Relaxed structures: Ca2MgAg4Al3

The amount of Ti in Ca2MgAg4Al3 was varied, by putting it in place of one Ca atom in cells of 40 and 20 atoms. In each cell the atoms and the lattice relaxed.

Ca2MgAg4Al3 (P-4m2), relaxed in PBEsol:
{"group": "P-4m2", "cell": {"a": 4.348, "c": 11.037}, "sites": [["Ag", "1c", 0.5, 0.5, 0.5], ["Ag", "1d", 0, 0, 0.5], ["Ag", "2g", 0, 0.5, 0.8561], ["Al", "1b", 0.5, 0.5, 0], ["Al", "2g", 0, 0.5, 0.6272], ["Ca", "2g", 0, 0.5, 0.26], ["Mg", "1a", 0, 0, 0]]}

Ca2MgAg4Al3 (P-4m2), relaxed in HSE06:
{"group": "P-4m2", "cell": {"a": 4.419, "c": 11.148}, "sites": [["Ag", "1c", 0.5, 0.5, 0.5], ["Ag", "1d", 0, 0, 0.5], ["Ag", "2g", 0, 0.5, 0.8557], ["Al", "1b", 0.5, 0.5, 0], ["Al", "2g", 0, 0.5, 0.6256], ["Ca", "2g", 0, 0.5, 0.2606], ["Mg", "1a", 0, 0, 0]]}

Ti substituting for Ca in Ca2MgAg4Al3 (P-4m2), 12.5% Ti, relaxed in PBEsol (doubtful: the result may have an error that comes from the set-up or the analysis):
40
Lattice="0 9.0025 0 -7.2813 0 0 3.6407 4.5013 12.1058" pbc="T T T"
Mg -3.641 0.033 0.013
Mg -3.641 4.468 0.013
Al -5.689 2.251 0.311
Al -1.592 2.251 0.311
Al -5.472 6.752 0.279
Al -1.81 6.752 0.279
Ag -5.708 4.43 1.822
Ag -1.574 4.43 1.822
Ag -5.708 9.074 1.822
Ag -1.574 9.074 1.822
Ca 0 6.752 2.988
Ca -3.641 2.251 3.092
Ti 0 2.251 3.086
Ca -3.641 6.752 3.121
Al -5.757 4.405 4.36
Al -1.525 4.405 4.36
Al -5.757 9.099 4.36
Al -1.525 9.099 4.36
Ag -1.704 6.752 5.73
Ag 1.704 6.752 5.73
Ag -1.697 2.251 5.778
Ag 1.697 2.251 5.778
Ag -3.641 4.524 6.065
Ag -3.641 8.98 6.065
Ag 0 4.513 6.488
Ag 0 8.991 6.488
Al -3.641 11.253 7.537
Al -3.641 6.752 7.561
Al 0 6.752 7.817
Al 0 11.253 7.824
Ca -1.834 4.501 8.999
Ca 1.834 4.501 8.999
Ca -1.834 9.003 8.999
Ca 1.834 9.003 8.999
Ag -3.641 6.752 10.205
Ag -3.641 11.253 10.201
Ag 0 11.253 10.428
Ag 0 6.752 10.478
Mg -3.641 4.444 11.76
Mg -3.641 9.06 11.76

Ti substituting for Ca in Ca2MgAg4Al3 (P-4m2), 12.5% Ti, relaxed in HSE06 (doubtful: the result may have an error that comes from the set-up or the analysis):
40
Lattice="0 9.1383 0 -7.2881 0 0 3.6441 4.5692 12.3987" pbc="T T T"
Al -5.4 6.854 0.317
Al -1.888 6.854 0.317
Al -5.779 2.285 0.382
Al -1.509 2.285 0.382
Ag -5.677 4.505 1.868
Ag -1.611 4.505 1.868
Ag -5.677 9.202 1.868
Ag -1.611 9.202 1.868
Ca 0 6.854 3.021
Ti 0 2.285 3.142
Ca -3.644 2.285 3.21
Ca -3.644 6.854 3.251
Al -5.838 4.45 4.441
Al -1.45 4.45 4.441
Al -5.838 9.258 4.441
Al -1.45 9.258 4.441
Ag -1.675 6.854 5.844
Ag 1.675 6.854 5.844
Ag -1.657 2.285 5.887
Ag 1.657 2.285 5.887
Ag -3.644 4.607 6.194
Ag -3.644 9.1 6.194
Ag 0 4.59 6.678
Ag 0 9.117 6.678
Al -3.644 6.854 7.748
Al -3.644 11.423 7.68
Al 0 6.854 8.03
Al 0 11.423 8.02
Ca -1.841 4.564 9.206
Ca 1.841 4.564 9.206
Ca -1.841 9.144 9.206
Ca 1.841 9.144 9.206
Ag -3.644 11.423 10.439
Ag -3.644 6.854 10.459
Ag 0 6.854 10.742
Ag 0 11.423 10.658
Mg -3.644 4.465 12.068
Mg -3.644 9.243 12.068
Mg 0 4.633 12.387
Mg 0 9.074 12.387

Ti substituting for Ca in Ca2MgAg4Al3 (P-4m2), 25% Ti, spin-polarized, relaxed in PBEsol (doubtful: the result may have an error that comes from the set-up or the analysis):
20
Lattice="-4.5606 3.3579 0 -4.5606 -3.3579 0 4.5606 0 12.4467" pbc="T T T"
Mg -4.561 -0.093 0.375
Mg 0 0.093 0.375
Ag -6.841 0 1.863
Ag -2.28 0 1.863
Ca -4.561 1.679 3.153
Ti -4.561 -1.679 3.401
Al -6.841 0 4.414
Al -2.28 0 4.414
Ag -4.561 -0.01 5.796
Ag 0 0.01 5.796
Ag -2.294 -1.679 6.539
Ag -2.266 1.679 6.539
Al 0 -1.679 7.881
Al 0 1.679 7.918
Ca -2.28 0 9.325
Ca 2.28 0 9.325
Ag 0 -1.679 10.558
Ag 0 1.679 10.619
Al -2.308 -1.679 12.156
Al -2.253 1.679 12.156

Ti substituting for Ca in Ca2MgAg4Al3 (P-4m2), 25% Ti, spin-polarized, relaxed in HSE06 (doubtful):
20
Lattice="-4.6347 3.3832 0 -4.6347 -3.3832 0 4.6347 0 12.7091" pbc="T T T"
Mg -4.635 -0.092 0.368
Mg 0 0.092 0.368
Ag -6.952 0 1.895
Ag -2.317 0 1.895
Ca -4.635 1.692 3.212
Ti -4.635 -1.692 3.516
Al -6.952 0 4.511
Al -2.317 0 4.511
Ag -4.635 0.007 5.918
Ag 0 -0.007 5.918
Ag -2.335 -1.692 6.691
Ag -2.3 1.692 6.691
Al 0 -1.692 8.055
Al 0 1.692 8.085
Ca -2.317 0 9.517
Ca 2.317 0 9.517
Ag 0 -1.692 10.785
Ag 0 1.692 10.831
Al -2.352 -1.692 12.402
Al -2.283 1.692 12.402
